Relaxed structures: InGa2Al3N6

The amount of Ge in InGa2Al3N6 was varied, by putting it in place of one Al atom (site 3 of 3) in cells of 36 and 24 atoms. In each cell the atoms and the lattice relaxed.

Ge substituting for Al (site 3 of 3) in InGa2Al3N6 (Cm), 11.1% Ge, relaxed in PBE (VASP):
36
Lattice="-2.0173 0 7.4242 -6.0021 -4.8455 -0.0113 6.0021 -4.8455 0.0113" pbc="T T T"
In 3.226 -6.475 0.442
In -2.821 -4.846 0.436
In 3.226 -3.216 0.442
Al 0.431 -8.095 0.802
Ge 0.425 -4.846 0.813
Al 0.431 -1.596 0.802
N 0.349 -6.456 1.928
N -5.646 -4.846 1.917
N 0.349 -3.235 1.928
N -2.514 -8.081 2.572
N -2.521 -4.846 2.574
N -2.514 -1.61 2.572
Ga -1.457 -6.459 2.936
Ga 4.581 -4.846 2.937
Ga -1.457 -3.232 2.936
Al -4.287 -4.846 3.348
Al 1.737 -6.457 3.375
Al 1.737 -3.234 3.375
N -4.419 -6.462 4.415
N 1.582 -4.846 4.436
N -4.419 -3.229 4.415
N -1.043 -6.46 4.836
N -7.043 -4.846 4.825
N -1.043 -3.231 4.836
Al -0.138 -8.077 5.337
Al -0.146 -4.846 5.319
Al -0.138 -1.614 5.337
Ga -2.845 -6.482 5.7
Ga 3.166 -4.846 5.723
Ga -2.845 -3.209 5.7
N -2.9 -8.079 6.852
N -2.913 -4.846 6.859
N -2.9 -1.612 6.852
N -0.017 -8.066 7.207
N -0.017 -4.846 7.215
N -0.017 -1.625 7.207

Ge substituting for Al (site 3 of 3) in InGa2Al3N6 (Cm), 16.7% Ge, relaxed in PBE (VASP):
24
Lattice="-6.0143 -1.6187 -0.0087 -0.0006 -6.4724 -0.001 -2.0253 -3.2352 7.4414" pbc="T T T"
In -2.78 -4.865 0.432
In -2.797 -1.609 0.45
Al -5.574 -6.471 0.782
Ge -5.599 -3.238 0.806
N -5.663 -8.074 1.93
N -5.662 -4.871 1.93
N -2.53 -8.089 2.596
N -2.528 -4.854 2.58
Ga -1.455 -6.471 2.944
Ga -1.456 -3.236 2.939
Al -4.286 -8.086 3.375
Al -4.279 -4.857 3.374
N -4.439 -6.471 4.435
N -4.431 -3.236 4.423
N -7.058 -8.094 4.838
N -7.059 -4.851 4.835
Al -6.15 -9.71 5.34
Al -6.168 -6.471 5.322
Ga -2.85 -6.493 5.71
Ga -2.851 -3.215 5.704
N -2.906 -8.092 6.865
N -2.921 -4.853 6.85
N -6.026 -9.706 7.212
N -6.039 -6.475 7.22
